Relaxed structures: Li2TaNbO6

In Li2TaNbO6, one Nb atom in 4 was replaced by Ti, Mo or W. All runs used one cell of 40 atoms, in which the atoms and the lattice relaxed.

Li2TaNbO6 (P4mm), relaxed in r2SCAN:
{"group": "P4mm", "cell": {"a": 5.527, "c": 4.07}, "sites": [["Li", "2c", 0, 0.5, 0.9956], ["Nb", "1b", 0.5, 0.5, 0.2647], ["O", "1a", 0, 0, 0.7043], ["O", "1b", 0.5, 0.5, 0.7027], ["O", "4d", 0.2499, 0.2499, 0.1797], ["Ta", "1a", 0, 0, 0.2585]]}

Li2TaNbO6 (P4mm), relaxed in PBEsol:
{"group": "P4mm", "cell": {"a": 5.529, "c": 4.04}, "sites": [["Li", "2c", 0, 0.5, 0.9962], ["Nb", "1b", 0.5, 0.5, 0.2612], ["O", "1a", 0, 0, 0.7064], ["O", "1b", 0.5, 0.5, 0.7045], ["O", "4d", 0.2501, 0.2501, 0.1803], ["Ta", "1a", 0, 0, 0.2545]]}

Li2TaNbO6 (P4mm), relaxed in r2SCAN+D3(BJ)-ATM:
{"group": "P4mm", "cell": {"a": 5.518, "c": 4.055}, "sites": [["Li", "2c", 0, 0.5, 0.9936], ["Nb", "1b", 0.5, 0.5, 0.2648], ["O", "1a", 0, 0, 0.706], ["O", "1b", 0.5, 0.5, 0.7045], ["O", "4d", 0.25, 0.25, 0.1798], ["Ta", "1a", 0, 0, 0.2583]]}

Li2TaNbO6 (P4mm), relaxed in HSE06:
{"group": "P4mm", "cell": {"a": 5.517, "c": 4.063}, "sites": [["Li", "2c", 0, 0.5, 0.0036], ["Nb", "1b", 0.5, 0.5, 0.2635], ["O", "1a", 0, 0, 0.7012], ["O", "1b", 0.5, 0.5, 0.6977], ["O", "4d", 0.2503, 0.2503, 0.1785], ["Ta", "1a", 0, 0, 0.2566]]}

Ti substituting for Nb in Li2TaNbO6 (P4mm), 1 in 4, spin-polarized, relaxed in r2SCAN:
{"group": "I4mm", "cell": {"a": 11.055, "c": 8.058}, "sites": [["Li", "8d", 0, 0.2443, 0.7525], ["Li", "8d", 0, 0.2492, 0.2468], ["Nb", "2a", 0, 0, 0.3789], ["Nb", "4b", 0, 0.5, 0.3791], ["O", "2a", 0, 0, 0.0991], ["O", "2a", 0, 0, 0.6018], ["O", "4b", 0, 0.5, 0.1009], ["O", "8c", 0.1244, 0.1244, 0.8447], ["O", "8c", 0.1253, 0.1253, 0.338], ["O", "8c", 0.2486, 0.2486, 0.6035], ["O", "16e", 0.125, 0.3748, 0.3391], ["Ta", "8c", 0.2481, 0.2481, 0.876], ["Ti", "2a", 0, 0, 0.882]]}

Ti substituting for Nb in Li2TaNbO6 (P4mm), 1 in 4, spin-polarized, relaxed in PBEsol (doubtful):
{"group": "I4mm", "cell": {"a": 11.055, "c": 8.013}, "sites": [["Li", "8d", 0, 0.2439, 0.7526], ["Li", "8d", 0, 0.2491, 0.248], ["Nb", "2a", 0, 0, 0.3775], ["Nb", "4b", 0, 0.5, 0.3769], ["O", "2a", 0, 0, 0.1005], ["O", "2a", 0, 0, 0.6027], ["O", "4b", 0, 0.5, 0.1011], ["O", "8c", 0.1241, 0.1241, 0.8442], ["O", "8c", 0.1253, 0.1253, 0.3395], ["O", "8c", 0.2492, 0.2492, 0.6041], ["O", "16e", 0.1249, 0.3749, 0.3389], ["Ta", "8c", 0.2478, 0.2478, 0.874], ["Ti", "2a", 0, 0, 0.8824]]}

Ti substituting for Nb in Li2TaNbO6 (P4mm), 1 in 4, spin-polarized, relaxed in r2SCAN+D3(BJ)-ATM:
{"group": "I4mm", "cell": {"a": 11.038, "c": 8.033}, "sites": [["Li", "8d", 0, 0.2442, 0.7481], ["Li", "8d", 0, 0.2491, 0.2541], ["Nb", "2a", 0, 0, 0.121], ["Nb", "4b", 0, 0.5, 0.121], ["O", "2a", 0, 0, 0.4001], ["O", "2a", 0, 0, 0.8973], ["O", "4b", 0, 0.5, 0.3984], ["O", "8c", 0.1243, 0.1243, 0.655], ["O", "8c", 0.1253, 0.1253, 0.1621], ["O", "8c", 0.2484, 0.2484, 0.8959], ["O", "16e", 0.125, 0.3748, 0.1609], ["Ta", "8c", 0.2481, 0.2481, 0.6241], ["Ti", "2a", 0, 0, 0.6182]]}

Mo substituting for Nb in Li2TaNbO6 (P4mm), 1 in 4, spin-polarized, relaxed in r2SCAN:
{"group": "I4mm", "cell": {"a": 11.039, "c": 8.13}, "sites": [["Li", "8d", 0, 0.2503, 0.7496], ["Li", "8d", 0, 0.2509, 0.2506], ["Mo", "2a", 0, 0, 0.8822], ["Nb", "2a", 0, 0, 0.3879], ["Nb", "4b", 0, 0.5, 0.3818], ["O", "2a", 0, 0, 0.0931], ["O", "2a", 0, 0, 0.6067], ["O", "4b", 0, 0.5, 0.101], ["O", "8c", 0.1243, 0.1243, 0.339], ["O", "8c", 0.1246, 0.1246, 0.8402], ["O", "8c", 0.2499, 0.2499, 0.6012], ["O", "16e", 0.1247, 0.3747, 0.3389], ["Ta", "8c", 0.2491, 0.2491, 0.8778]]}

Mo substituting for Nb in Li2TaNbO6 (P4mm), 1 in 4, spin-polarized, relaxed in PBEsol:
{"group": "I4mm", "cell": {"a": 11.045, "c": 8.059}, "sites": [["Li", "8d", 0, 0.2514, 0.7486], ["Li", "8d", 0, 0.2515, 0.2497], ["Mo", "2a", 0, 0, 0.1212], ["Nb", "2a", 0, 0, 0.6152], ["Nb", "4b", 0, 0.5, 0.1201], ["O", "2a", 0, 0, 0.393], ["O", "2a", 0, 0, 0.9069], ["O", "4b", 0, 0.5, 0.3978], ["O", "8c", 0.1238, 0.1238, 0.1578], ["O", "8c", 0.1242, 0.1242, 0.6617], ["O", "8c", 0.2491, 0.2491, 0.3977], ["O", "16e", 0.1249, 0.3749, 0.6609], ["Ta", "8c", 0.2493, 0.2493, 0.1247]]}

Mo substituting for Nb in Li2TaNbO6 (P4mm), 1 in 4, spin-polarized, relaxed in r2SCAN+D3(BJ)-ATM:
{"group": "I4mm", "cell": {"a": 11.023, "c": 8.099}, "sites": [["Li", "8d", 0, 0.2503, 0.7489], ["Li", "8d", 0, 0.251, 0.2497], ["Mo", "2a", 0, 0, 0.8824], ["Nb", "2a", 0, 0, 0.3877], ["Nb", "4b", 0, 0.5, 0.3818], ["O", "2a", 0, 0, 0.0943], ["O", "2a", 0, 0, 0.6074], ["O", "4b", 0, 0.5, 0.1019], ["O", "8c", 0.1243, 0.1243, 0.3388], ["O", "8c", 0.1245, 0.1245, 0.8405], ["O", "8c", 0.2497, 0.2497, 0.602], ["O", "16e", 0.1247, 0.3747, 0.3389], ["Ta", "8c", 0.2491, 0.2491, 0.8776]]}

Mo substituting for Nb in Li2TaNbO6 (P4mm), 1 in 4, spin-polarized, relaxed in HSE06:
{"group": "I4mm", "cell": {"a": 11.019, "c": 8.128}, "sites": [["Li", "8d", 0, 0.25, 0.7461], ["Li", "8d", 0, 0.2505, 0.2449], ["Mo", "2a", 0, 0, 0.6188], ["Nb", "2a", 0, 0, 0.1119], ["Nb", "4b", 0, 0.5, 0.1188], ["O", "2a", 0, 0, 0.4102], ["O", "2a", 0, 0, 0.8954], ["O", "4b", 0, 0.5, 0.4018], ["O", "8c", 0.1241, 0.1241, 0.161], ["O", "8c", 0.1247, 0.1247, 0.6616], ["O", "8c", 0.2495, 0.2495, 0.4006], ["O", "16e", 0.1245, 0.3749, 0.1618], ["Ta", "8c", 0.249, 0.249, 0.623]]}

W substituting for Nb in Li2TaNbO6 (P4mm), 1 in 4, relaxed in r2SCAN:
{"group": "I4mm", "cell": {"a": 11.049, "c": 8.089}, "sites": [["Li", "8d", 0, 0.2521, 0.2504], ["Li", "8d", 0, 0.2541, 0.7479], ["Nb", "2a", 0, 0, 0.3844], ["Nb", "4b", 0, 0.5, 0.3818], ["O", "2a", 0, 0, 0.093], ["O", "2a", 0, 0, 0.6066], ["O", "4b", 0, 0.5, 0.1028], ["O", "8c", 0.1227, 0.1227, 0.8424], ["O", "8c", 0.1245, 0.1245, 0.3388], ["O", "8c", 0.2488, 0.2488, 0.6022], ["O", "16e", 0.125, 0.3744, 0.8395], ["Ta", "8c", 0.25, 0.25, 0.3769], ["W", "2a", 0, 0, 0.877]]}

W substituting for Nb in Li2TaNbO6 (P4mm), 1 in 4, relaxed in PBEsol:
{"group": "I4mm", "cell": {"a": 11.057, "c": 8.03}, "sites": [["Li", "8d", 0, 0.2524, 0.7483], ["Li", "8d", 0, 0.2546, 0.2511], ["Nb", "2a", 0, 0, 0.6184], ["Nb", "4b", 0, 0.5, 0.12], ["O", "2a", 0, 0, 0.3933], ["O", "2a", 0, 0, 0.9062], ["O", "4b", 0, 0.5, 0.3964], ["O", "8c", 0.1226, 0.1226, 0.1573], ["O", "8c", 0.1245, 0.1245, 0.6612], ["O", "8c", 0.2487, 0.2487, 0.3971], ["O", "16e", 0.1249, 0.3745, 0.1602], ["Ta", "8c", 0.2499, 0.2499, 0.6255], ["W", "2a", 0, 0, 0.1254]]}

W substituting for Nb in Li2TaNbO6 (P4mm), 1 in 4, relaxed in r2SCAN+D3(BJ)-ATM:
{"group": "I4mm", "cell": {"a": 11.033, "c": 8.062}, "sites": [["Li", "8d", 0, 0.2522, 0.2495], ["Li", "8d", 0, 0.2542, 0.7474], ["Nb", "2a", 0, 0, 0.384], ["Nb", "4b", 0, 0.5, 0.3819], ["O", "2a", 0, 0, 0.0939], ["O", "2a", 0, 0, 0.6072], ["O", "4b", 0, 0.5, 0.1036], ["O", "8c", 0.1227, 0.1227, 0.8429], ["O", "8c", 0.1245, 0.1245, 0.3384], ["O", "8c", 0.2485, 0.2485, 0.6029], ["O", "16e", 0.125, 0.3744, 0.8395], ["Ta", "8c", 0.2499, 0.2499, 0.3768], ["W", "2a", 0, 0, 0.8771]]}
